Relaxed structures: CaV2O6

The amount of Ta in CaV2O6 was varied, by putting it in place of one Ca atom in cells of 54 and 36 atoms. In each cell the atoms and the lattice relaxed.

CaV2O6 (C2/m), relaxed in PBEsol:
{"group": "C2/m", "cell": {"a": 10.463, "b": 3.616, "c": 7.165, "beta": 101.82}, "sites": [["Ca", "2a", 0, 0, 0], ["O", "4i", 0.1114, 0, 0.7524], ["O", "4i", 0.1269, 0.5, 0.1372], ["O", "4i", 0.2397, 0, 0.3963], ["V", "4i", 0.2469, 0, 0.6754]]}

Ta substituting for Ca in CaV2O6 (C2/m), 16.7% Ta, spin-polarized, relaxed in PBEsol:
54
Lattice="-3.5043 5.4172 -6.9347 -3.5043 -5.4171 -6.9347 -10.2967 0 -0.1871" pbc="T T T"
O -11.05 -0.002 -13.034
O -8.43 -0.002 -12.387
V -9.98 -0.002 -11.757
V -15.211 -1.78 -11.742
V -15.21 1.777 -11.742
O -10.248 -1.79 -11.252
O -10.248 1.786 -11.252
O -15.245 -0.002 -11.165
O -10.447 -0.002 -9.836
O -5.102 -1.837 -9.575
O -5.101 1.834 -9.575
V -10.806 -1.79 -9.329
V -10.806 1.787 -9.329
V -5.488 -0.002 -9.127
O -7.125 -3.585 -8.769
O -12.352 -1.699 -8.841
O -7.095 -0.001 -8.845
O -12.352 1.696 -8.841
O -7.124 3.582 -8.769
O -9.79 -1.835 -7.987
O -9.79 1.832 -7.987
O -4.499 -3.913 -7.804
O -4.499 3.91 -7.805
O -4.676 -0.002 -7.665
Ca -8.66 -0.002 -7.121
Ca -8.628 -3.58 -7.048
Ca -8.628 3.577 -7.048
Ca -3.52 -1.899 -6.912
Ca -3.521 1.895 -6.913
O -12.676 -0.001 -6.328
O -12.837 -3.983 -6.143
O -7.481 -1.772 -6.143
O -7.482 1.768 -6.143
O -12.837 3.979 -6.143
O -10.195 -3.52 -5.376
O -10.196 3.517 -5.376
O -10.18 -0.002 -5.33
O -4.964 -1.809 -5.152
O -4.964 1.805 -5.152
V -11.759 -0.002 -4.932
V -6.539 -1.805 -4.755
V -6.539 1.802 -4.755
O -12.174 -1.836 -4.485
O -12.174 1.833 -4.485
O -6.755 -0.002 -4.226
O -7.214 -1.832 -2.901
O -7.213 1.828 -2.901
O -1.783 -0.002 -2.829
V -7.299 -0.002 -2.367
V -2.087 -1.777 -2.34
V -2.087 1.774 -2.341
O -8.942 -0.002 -1.622
O -6.175 -0.002 -1.155
Ta -10.278 -0.001 -0.287

Ta substituting for Ca in CaV2O6 (C2/m), 16.7% Ta, spin-polarized, relaxed in r2SCAN:
54
Lattice="-3.3753 5.4541 -6.8324 -3.3757 -5.4541 -6.8322 -10.1389 -0.0004 -0.0728" pbc="T T T"
O -10.593 -0.001 -12.85
O -8.036 -0.002 -12.044
V -14.816 -1.785 -11.453
V -9.609 -0.002 -11.509
V -14.816 1.78 -11.453
O -9.95 -1.792 -11.039
O -9.948 1.789 -11.039
O -14.932 -0.002 -10.909
O -10.123 -0.002 -9.587
O -4.944 -1.82 -9.419
O -4.945 1.817 -9.419
V -10.581 -1.8 -9.135
V -10.58 1.796 -9.135
V -5.37 -0.002 -8.976
O -6.981 -0.002 -8.751
O -7.083 -3.559 -8.742
O -12.149 -1.666 -8.747
O -12.147 1.662 -8.744
O -7.08 3.557 -8.739
O -9.671 -1.868 -7.724
O -9.668 1.866 -7.725
O -4.425 -3.962 -7.628
O -4.424 3.958 -7.628
O -4.613 -0.001 -7.486
Ca -8.488 -0.002 -6.97
Ca -8.387 -3.606 -6.867
Ca -8.386 3.603 -6.865
Ca -3.395 -1.913 -6.844
Ca -3.395 1.91 -6.843
O -12.341 -0.003 -6.164
O -12.477 -3.992 -5.994
O -7.236 -1.757 -6.012
O -7.234 1.752 -6.014
O -12.476 3.987 -5.994
O -9.908 -3.596 -5.116
O -9.878 -0.002 -5.054
O -9.907 3.591 -5.115
O -4.744 -1.872 -4.987
O -4.743 1.869 -4.985
V -11.475 -0.003 -4.74
V -6.321 -1.818 -4.612
V -6.32 1.815 -4.612
O -11.888 -1.889 -4.355
O -11.888 1.885 -4.355
O -6.475 -0.002 -4.082
O -7.103 -1.865 -2.803
O -1.803 -0.002 -2.834
O -7.101 1.861 -2.802
V -2.147 -1.803 -2.331
V -7.157 -0.002 -2.272
V -2.148 1.8 -2.332
O -8.88 -0.001 -1.587
O -6.105 -0.003 -1.001
Ta -10.155 -0.002 -0.243

Ta substituting for Ca in CaV2O6 (C2/m), 16.7% Ta, spin-polarized, relaxed in HSE06:
54
Lattice="-3.6736 5.4474 -7.0066 -3.6736 -5.4477 -7.0067 -10.5395 0 -0.3177" pbc="T T T"
O -11.49 -0.002 -13.18
O -8.884 -0.002 -12.551
V -15.789 -1.781 -12.01
V -15.788 1.778 -12.01
V -10.404 -0.002 -11.934
O -15.829 -0.002 -11.461
O -10.699 -1.79 -11.428
O -10.698 1.786 -11.428
O -10.754 -0.002 -9.999
O -5.269 -1.81 -9.723
O -5.269 1.806 -9.723
V -11.109 -1.794 -9.483
V -11.109 1.79 -9.483
V -5.654 -0.002 -9.239
O -12.598 -1.672 -8.897
O -7.224 -0.002 -8.881
O -12.598 1.668 -8.898
O -7.296 -3.582 -8.835
O -7.295 3.579 -8.834
O -10.018 -1.853 -8.228
O -10.018 1.849 -8.228
O -4.584 -3.957 -7.898
O -4.583 3.954 -7.899
O -4.78 -0.002 -7.834
Ca -8.936 -0.002 -7.28
Ca -8.894 -3.614 -7.206
Ca -8.893 3.61 -7.207
Ca -3.703 -1.91 -6.971
Ca -3.704 1.907 -6.972
O -13.222 -0.001 -6.347
O -13.286 -3.985 -6.239
O -7.859 -1.778 -6.159
O -7.858 1.774 -6.16
O -13.288 3.982 -6.238
O -10.667 -3.596 -5.668
O -10.669 3.593 -5.67
O -10.639 -0.001 -5.637
O -5.311 -1.847 -5.328
O -5.311 1.843 -5.328
V -12.151 -0.001 -5.091
V -6.841 -1.821 -4.847
V -6.841 1.817 -4.847
O -12.503 -1.89 -4.666
O -12.503 1.888 -4.666
O -6.981 -0.002 -4.317
O -7.42 -1.87 -2.981
O -7.42 1.866 -2.982
O -1.758 -0.001 -2.905
V -7.409 -0.002 -2.45
V -2.117 -1.795 -2.375
V -2.117 1.792 -2.374
O -9.083 -0.002 -1.622
O -6.233 -0.002 -1.305
Ta -10.519 -0.002 -0.476

Ta substituting for Ca in CaV2O6 (C2/m), 25% Ta, spin-polarized, relaxed in PBEsol (doubtful: the cells may differ in a second way, such as a distortion that only some of them made, so their differences needn't come from the stated change):
36
Lattice="0.0002 6.9953 -0.0001 1.3897 3.4978 -7.0481 -10.6275 -0.0003 -0.679" pbc="T T T"
Ca -3.934 5.307 -7.379
Ca -3.934 8.69 -7.378
Ta 1.379 3.502 -7.035
O -8.346 4.939 -6.743
O -8.346 9.057 -6.743
O -2.755 3.501 -6.435
O -3.061 6.998 -6.088
O -5.722 5.344 -5.908
O -5.723 8.652 -5.908
O -0.122 3.501 -5.688
O -0.374 6.998 -5.587
V -7.233 5.289 -5.334
V -7.233 8.707 -5.334
O -7.816 6.998 -5.21
V -1.726 3.501 -5.132
V -1.843 6.998 -4.896
O -7.467 3.5 -4.722
O -2.054 5.102 -4.375
O -2.054 8.895 -4.375
O -7.201 1.607 -3.332
O -7.202 5.393 -3.333
O -1.79 6.998 -2.988
V -7.414 3.5 -2.813
V -7.533 6.998 -2.583
O -1.441 3.501 -2.486
V -2.025 1.791 -2.374
V -2.024 5.211 -2.373
O -8.883 3.5 -2.124
O -9.132 6.998 -2.021
O -3.535 1.845 -1.801
O -3.535 5.156 -1.801
O -6.196 3.501 -1.62
O -6.504 6.998 -1.279
O -0.91 1.437 -0.967
O -0.911 5.565 -0.967
Ca -0.016 3.501 -0.001
